Crystal record: Cd2FeGe2O7 (P-421m)

The starting structure is that of Ca2CoSi2O7 (P-421m), with Co replaced by Fe, Ca replaced by Cd, and Si replaced by Ge.

VASP relaxed the atoms and the lattice in PBE+U, with PBE PAW potentials (O, Fe_pv, Ge_d, Cd), a 520 eV cutoff, Gaussian smearing of 0.05 eV, U = 5.3 eV on Fe d and 3×3×5 k-points along the computed cell's own vectors. r2SCAN was run once at that geometry, with no U, from the same starting spins. The spins are collinear and spin–orbit coupling is left out, so no moment has an orbital part. An atom's moment is the part within a sphere round it, so the atoms' moments needn't add up to the cell's. In a test, such moments on V to Ni lay typically 0.2 to 0.4 μB from measured ordered moments. In a test, a search of spin orders like the one below ended with antiparallel spins for three in four known antiferromagnets, and with parallel ones for seven in eight ferromagnets.

Computing times, on virtual CPUs of a shared server
Method | k-points | Work | Runs | Total CPU time
PBE+U (VASP) | 3×3×5 | 1 cell of 24 atoms, relaxed | 6 | 4.8 h
r2SCAN (VASP) | 3×3×5 | 1 cell of 24 atoms, fixed geometry | 1 | 40 min
A total includes any relaxation, mostly from another method's geometry, and further runs for band edges, spin states, other properties or references, whose cells and meshes can differ.

A machine-learned potential finds that the relaxed structure, once disturbed, distorts and gains about 22 meV per atom or more. In a metal, r2SCAN tends to overstate moments. The PBE+U formation energy is against the pure elements, each relaxed by the same method but with no U on Fe. It includes the fitted corrections of Wang et al. (2021) that the Materials Project uses: −0.687 eV for each O and −2.256 eV for each Fe. In a test on known compounds, such values lay typically 0.05 eV per atom from measured enthalpies, and over 0.18 in one case of ten. It doesn't show whether the crystal is stable against other compounds.

The crystal is tetragonal, P-421m (No. 113), with a = 8.150 Å, c = 5.136 Å. These and the sites are of the conventional cell, and the computed one has 24 atoms.

Element | Site | Position | Spin moment in PBE+U (μB) | Spin moment in r2SCAN (μB)
O | 2c | 1/2, 0, 0.2194 | 0.00 | 0.00
O | 4e | 0.1411, 0.3589, 0.2726 | 0.00 | 0.00
O | 8f | 0.0889, 0.1737, 0.7671 | 0.03 | 0.08
Fe | 2a | 0, 0, 0 | 3.72 | 3.80
Ge | 4e | 0.6443, 0.1443, 0.0666 | 0.00 | 0.01
Cd | 4e | 0.3298, 0.1702, 0.5043 | 0.01 | 0.00

Net spin moment of the 24-atom cell: PBE+U gives 8.04 μB, r2SCAN gives 8.73 μB
Formation energy: PBE+U gives −1.713 eV/atom
Volume: PBE+U gives 14.21 Å³ per atom

In PBE+U the state given has parallel spins, and no gap or one of under 0.1 eV. Its spins started with sizes of 5 μB on Fe. The crystal was first relaxed from a start with parallel spins, and one other pattern of signs was then tried at that geometry. The first state is the one given. The other had antiparallel spins that cancel, and lay within 1 meV per atom of Fe of it, above or below. So small a difference leaves the true order open. The relaxation kept the symmetry of the atoms and their starting spins. Any distortions of under 0.02 Å were then averaged out. r2SCAN reached another spin state than PBE+U did.